Crystal record: Zn2BiI (P4/mmm)

Zn2BiI was derived from Ca2BiI (R-3m) by rearranging the I and Bi atoms into a pattern of space group P2/m, then replacing Ca by Zn.

How was it computed?
Structure relaxed by PBEsol in the program VASP. Also run on that structure: the hybrid HSE06 (VASP). Relaxed separately: the machine-learned potential PET-OMat-S and r2SCAN (VASP).

Computing times, on virtual CPUs of a shared AMD EPYC server
Method | k-points | One run
PBEsol (VASP) | 8×8×6 | 58 s on 1 CPU
r2SCAN (VASP) | 8×8×6 | 3.5 min on 2 CPUs
TM (VASP) | 8×8×6 | 3.4 min on 2 CPUs
HSE06 (VASP) | 8×8×6 | 9 min on 16 CPUs
PET-OMat-S | n/a | under 1 s on 1 CPU
One run is the wall time to compute the 4-atom cell from scratch, at fixed geometry with those k-points, plus any analysis of its bands, orbitals and charges, which differs between methods. HSE06 (VASP) takes its exact exchange from every second k-point along each axis.

A machine-learned potential finds that this structure, once disturbed, distorts and gains at least 82 meV per atom. The formation energy's elemental references include the I2 molecule. The Fermi velocity is from interpolated bands, which at times puts it 10 to 20% too low. HSE06 tends to make a metal's bands too wide and its moments too large, so a GGA is often nearer to measurement. The density of states is a broadened average over interpolated bands, and can be 20% or more from the value at the Fermi level itself.

Where are the atoms?
data_Zn2BiI
_symmetry_space_group_name_H-M 'P4/mmm'
_symmetry_Int_Tables_number 123
_cell_length_a 4.136
_cell_length_b 4.136
_cell_length_c 5.823
_cell_angle_alpha 90
_cell_angle_beta 90
_cell_angle_gamma 90
loop_
_atom_site_label
_atom_site_fract_x
_atom_site_fract_y
_atom_site_fract_z
Zn1 0 0 0.5
Zn2 0.5 0.5 0
I1 0.5 0.5 0.5
Bi1 0 0 0

What is known of its stability?
At 0 K, PBEsol finds it unstable against strain.

What does the calculation predict?
Property | Method and value
Formation energy (eV/atom) | PBEsol gives −0.021, PET-OMat-S gives −0.006, r2SCAN gives −0.015
Volume per atom (Å³) | PBEsol gives 24.91, PET-OMat-S gives 27.07, r2SCAN gives 25.80
Density of states at E_F (states/eV per atom) | PBEsol gives 0.33, HSE06 gives 0.25, r2SCAN gives 0.31
Highest phonon at Γ (cm⁻¹) | PBEsol gives 128, PET-OMat-S gives 104
Mean Fermi velocity (10⁵ m/s) | PBEsol gives 8.9, HSE06 gives 10.9, r2SCAN gives 9.3

It has no band gap in PBEsol, and the states at the Fermi level are mainly Bi p and Zn s. It has none in HSE06 either.